Relaxed structures: KAuC2

In KAuC2, every K atom was replaced by Na, Rb or Cs. Each began in the structure of KAuC2, and the atoms and the lattice relaxed within its symmetry.

KAuC2 (P4/mmm), relaxed in PBEsol (Quantum ESPRESSO):
{"group": "P4/mmm", "cell": {"a": 4.212, "c": 5.184}, "sites": [["Au", "1d", 0.5, 0.5, 0.5], ["C", "2h", 0.5, 0.5, 0.1204], ["K", "1a", 0, 0, 0]]}

KAuC2 (P4/mmm), relaxed in PBEsol+D3(BJ) (GPAW):
{"group": "P4/mmm", "cell": {"a": 4.107, "c": 5.2}, "sites": [["Au", "1d", 0.5, 0.5, 0.5], ["C", "2h", 0.5, 0.5, 0.1197], ["K", "1a", 0, 0, 0]]}

KAuC2 (P4/mmm), relaxed in TM (VASP):
{"group": "P4/mmm", "cell": {"a": 4.178, "c": 5.201}, "sites": [["Au", "1d", 0.5, 0.5, 0.5], ["C", "2h", 0.5, 0.5, 0.1197], ["K", "1a", 0, 0, 0]]}

KAuC2 (P4/mmm), relaxed in LDA (SIESTA):
{"group": "P4/mmm", "cell": {"a": 4.092, "c": 5.197}, "sites": [["Au", "1d", 0.5, 0.5, 0.5], ["C", "2h", 0.5, 0.5, 0.1221], ["K", "1a", 0, 0, 0]]}

NaAuC2 (P4/mmm), relaxed in PBEsol+D3(BJ) (GPAW):
{"group": "P4/mmm", "cell": {"a": 3.611, "c": 5.207}, "sites": [["Au", "1d", 0.5, 0.5, 0.5], ["C", "2h", 0.5, 0.5, 0.1194], ["Na", "1a", 0, 0, 0]]}

NaAuC2 (P4/mmm), relaxed in TM (VASP):
{"group": "P4/mmm", "cell": {"a": 3.662, "c": 5.212}, "sites": [["Au", "1d", 0.5, 0.5, 0.5], ["C", "2h", 0.5, 0.5, 0.1195], ["Na", "1a", 0, 0, 0]]}

NaAuC2 (P4/mmm), relaxed in LDA (SIESTA):
{"group": "P4/mmm", "cell": {"a": 3.573, "c": 5.204}, "sites": [["Au", "1d", 0.5, 0.5, 0.5], ["C", "2h", 0.5, 0.5, 0.1216], ["Na", "1a", 0, 0, 0]]}

RbAuC2 (P4/mmm), relaxed in PBEsol+D3(BJ) (GPAW):
{"group": "P4/mmm", "cell": {"a": 4.343, "c": 5.2}, "sites": [["Au", "1d", 0.5, 0.5, 0.5], ["C", "2h", 0.5, 0.5, 0.1197], ["Rb", "1a", 0, 0, 0]]}

RbAuC2 (P4/mmm), relaxed in TM (VASP):
{"group": "P4/mmm", "cell": {"a": 4.417, "c": 5.2}, "sites": [["Au", "1d", 0.5, 0.5, 0.5], ["C", "2h", 0.5, 0.5, 0.1198], ["Rb", "1a", 0, 0, 0]]}

CsAuC2 (P4/mmm), relaxed in PBEsol+D3(BJ) (GPAW):
{"group": "P4/mmm", "cell": {"a": 4.622, "c": 5.2}, "sites": [["Au", "1d", 0.5, 0.5, 0.5], ["C", "2h", 0.5, 0.5, 0.1197], ["Cs", "1a", 0, 0, 0]]}

CsAuC2 (P4/mmm), relaxed in TM (VASP):
{"group": "P4/mmm", "cell": {"a": 4.7, "c": 5.199}, "sites": [["Au", "1d", 0.5, 0.5, 0.5], ["C", "2h", 0.5, 0.5, 0.1198], ["Cs", "1a", 0, 0, 0]]}

CsAuC2 (P4/mmm), relaxed in LDA (SIESTA):
{"group": "P4/mmm", "cell": {"a": 4.577, "c": 5.193}, "sites": [["Au", "1d", 0.5, 0.5, 0.5], ["C", "2h", 0.5, 0.5, 0.1223], ["Cs", "1a", 0, 0, 0]]}

RbAuC2 (P4/mmm), held on the lattice of KAuC2, relaxed in HSE06 (VASP):
{"group": "P4/mmm", "cell": {"a": 4.326, "c": 5.206}, "sites": [["Au", "1d", 0.5, 0.5, 0.5], ["C", "2h", 0.5, 0.5, 0.1186], ["Rb", "1a", 0, 0, 0]]}

RbAuC2 (P4/mmm), held on the lattice of KAuC2, relaxed in PBEsol (Quantum ESPRESSO):
{"group": "P4/mmm", "cell": {"a": 4.212, "c": 5.184}, "sites": [["Au", "1d", 0.5, 0.5, 0.5], ["C", "2h", 0.5, 0.5, 0.1203], ["Rb", "1a", 0, 0, 0]]}

RbAuC2 (P4/mmm), held on the lattice of KAuC2, relaxed in r2SCAN (VASP):
{"group": "P4/mmm", "cell": {"a": 4.253, "c": 5.193}, "sites": [["Au", "1d", 0.5, 0.5, 0.5], ["C", "2h", 0.5, 0.5, 0.1193], ["Rb", "1a", 0, 0, 0]]}

RbAuC2 (P4/mmm), held on the lattice of KAuC2, relaxed in PBEsol+D3(BJ) (GPAW):
{"group": "P4/mmm", "cell": {"a": 4.107, "c": 5.2}, "sites": [["Au", "1d", 0.5, 0.5, 0.5], ["C", "2h", 0.5, 0.5, 0.1195], ["Rb", "1a", 0, 0, 0]]}

RbAuC2 (P4/mmm), held on the lattice of KAuC2, relaxed in TM (VASP):
{"group": "P4/mmm", "cell": {"a": 4.177, "c": 5.201}, "sites": [["Au", "1d", 0.5, 0.5, 0.5], ["C", "2h", 0.5, 0.5, 0.1196], ["Rb", "1a", 0, 0, 0]]}

RbAuC2 (P4/mmm), held on the lattice of KAuC2, relaxed in LDA (SIESTA):
{"group": "P4/mmm", "cell": {"a": 4.092, "c": 5.197}, "sites": [["Au", "1d", 0.5, 0.5, 0.5], ["C", "2h", 0.5, 0.5, 0.1219], ["Rb", "1a", 0, 0, 0]]}
